Relaxed structures: GeSi3

In GeSi3, one Ge atom in 6 (site 2 of 3) was replaced by Ga, As or Bi. All runs used one cell of 24 atoms, in which the atoms and the lattice relaxed.

GeSi3 (R3), relaxed in PBEsol (GPAW):
{"group": "R3", "cell": {"a": 6.702, "c": 19.185}, "sites": [["Ge", "3a", 0, 0, 0.1894], ["Ge", "3a", 0, 0, 0.5186], ["Ge", "3a", 0, 0, 0.6464], ["Si", "3a", 0, 0, 0.3154], ["Si", "3a", 0, 0, 0.8537], ["Si", "3a", 0, 0, 0.9781], ["Si", "9b", 0.0023, 0.3391, 0.6881], ["Si", "9b", 0.0025, 0.3301, 0.8114]]}

Ga substituting for Ge (site 2 of 3) in GeSi3 (R3), 1 in 6, relaxed in PBEsol (GPAW) (doubtful):
24
Lattice="-6.6906 0 0 -3.3453 -5.7942 0 0 3.8628 12.8459" pbc="T T T"
Si -6.691 -3.863 0.337
Ge -3.345 -1.931 0.397
Si -6.691 0 0.45
Ge -6.691 -3.863 2.749
Ge -3.345 -1.931 2.838
Si -6.691 0 2.833
Si -4.467 -3.886 3.655
Si -7.782 -1.926 3.655
Si -4.477 0.018 3.655
Si -4.496 -3.834 6.004
Si -7.813 -1.976 6.004
Si -4.418 0.016 6.004
Si -3.345 -1.931 6.766
Ga -6.691 0 6.816
Si -3.345 1.931 6.848
Ge -3.345 -1.931 9.182
Ge -6.691 0 9.241
Si -3.345 1.931 9.233
Si -7.8 -1.955 10.068
Si -4.443 0.016 10.068
Si -1.138 1.938 10.068
Si -7.84 -1.917 12.427
Si -4.455 -0.037 12.427
Si -1.085 1.954 12.427

As substituting for Ge (site 2 of 3) in GeSi3 (R3), 1 in 6, relaxed in PBEsol (GPAW):
24
Lattice="-6.7251 0 0 -3.3625 -5.8241 0 0 3.8827 12.7165" pbc="T T T"
Si -6.725 -3.883 0.343
Ge -3.363 -1.941 0.382
Si -6.725 0 0.403
Ge -6.725 -3.883 2.763
Ge -3.363 -1.941 2.84
Si -6.725 0 2.789
Si -4.478 -3.921 3.593
Si -7.816 -1.917 3.593
Si -4.519 0.014 3.593
Si -4.526 -3.836 5.945
Si -7.865 -2.002 5.945
Si -4.422 0.014 5.945
Si -3.363 -1.941 6.708
As -6.725 0 6.732
Si -3.363 1.941 6.785
Ge -3.363 -1.941 9.108
Si -3.363 1.941 9.149
Ge -6.725 0 9.225
Si -7.848 -1.987 9.944
Si -4.443 0.021 9.944
Si -1.159 1.966 9.944
Si -7.87 -1.917 12.31
Si -4.492 -0.033 12.31
Si -1.088 1.95 12.31

Bi substituting for Ge (site 2 of 3) in GeSi3 (R3), 1 in 6, relaxed in PBEsol (GPAW) (doubtful):
24
Lattice="-6.7776 0 0 -3.3888 -5.8696 0 0 3.9131 12.8461" pbc="T T T"
Si -6.778 -3.913 0.289
Ge -3.389 -1.957 0.372
Si -6.778 0 0.463
Ge -6.778 -3.913 2.71
Ge -3.389 -1.957 2.822
Si -6.778 0 2.868
Si -4.537 -3.923 3.584
Si -7.89 -1.968 3.584
Si -4.517 0.021 3.584
Si -4.667 -3.697 5.925
Si -8.02 -2.194 5.925
Si -4.256 0.021 5.925
Si -3.389 -1.957 6.781
Bi -6.778 0 6.801
Si -3.389 1.957 6.881
Ge -3.389 -1.957 9.204
Si -3.389 1.957 9.272
Ge -6.778 0 9.512
Si -7.929 -2.021 10.092
Si -4.452 0.013 10.092
Si -1.175 2.007 10.092
Si -7.952 -1.946 12.458
Si -4.505 -0.044 12.458
Si -1.098 1.99 12.458
